Crystal record: Fe6CoAl (P4/mmm)

The starting structure is a calculated one from the Open Quantum Materials Database.

Structure relaxed by PBEsol in the program VASP. Also run on that structure: mBEEF (VASP). Relaxed separately: the machine-learned potential SevenNet-l3i5.

Computing times, on virtual CPUs of a shared Intel Xeon server
Method | k-points | One run
PBEsol (VASP) | 10×10×7 | not given
mBEEF (VASP) | 10×10×7 | not given
SevenNet-l3i5 | n/a | under 1 s on 1 CPU
PBEsol+DMFT (w2dynamics) | 12×12×8 | 11 min on 16 CPUs
One run is the wall time to compute the 8-atom cell from scratch, at fixed geometry with those k-points, plus any analysis of its bands, orbitals and charges, which differs between methods. DMFT's k-points and times are for primitive cells, which can have fewer atoms, and one run covers its bands and all the iterations of its loop.

The anisotropy is the energy with the spins across an axis, as a mean over such directions, less that with them along it. Here that axis is the crystal's main axis of symmetry. It is the spin-orbit part alone, with no dipolar or shape energy, for a perfectly ordered crystal at 0 K, from the magnetic force theorem on a finer k-mesh than the one listed (in the first method, 16×16×11). In tests on 17 metals, PBEsol gave the measured sign for 16, but came within a factor of two for only 10. mBEEF is a meta-GGA that was fitted to molecules, solids and adsorption together. The spins were started parallel, and another order may lie lower.

The crystal is tetragonal, P4/mmm (No. 123), with a = 3.948 Å, c = 5.761 Å. Its sites are Al 1c (1/2, 1/2, 0); Fe 1a (0, 0, 0), 1d (1/2, 1/2, 1/2), 4i (0, 1/2, 0.260); Co 1b (0, 0, 1/2).

Property | Method and value
Formation energy (eV/atom) | PBEsol gives −0.101, SevenNet-l3i5 gives −0.173
Spin moment per atom (μB) | PBEsol gives 1.90, mBEEF gives 2.09
Volume per atom (Å³) | PBEsol gives 11.23, SevenNet-l3i5 gives 11.53
Magnetocrystalline anisotropy (positive for an easy axis), in meV/atom | PBEsol gives 0.008
Magnetocrystalline anisotropy per volume (positive for an easy axis), in MJ/m³ | PBEsol gives 0.12

It has no band gap in PBEsol, and the states at the Fermi level are mainly Fe d. LDA in the program GPAW has no result, as it didn't converge within the allowed steps. Dynamical mean-field theory (PBEsol+DMFT in w2dynamics; U = 7.3 eV and J = 0.88 eV on Co d; U = 6.6 eV and J = 0.82 eV on Fe d) describes the paramagnet at 600 K. Such results depend on U and J. The paramagnet is a bad metal, in which d electrons of Fe scatter too strongly to form quasiparticles, so it has no mass enhancement. It has unscreened d moments of up to 2.1 μB.

At 0 K, SevenNet-l3i5 finds no imaginary vibration in a supercell of 64 atoms.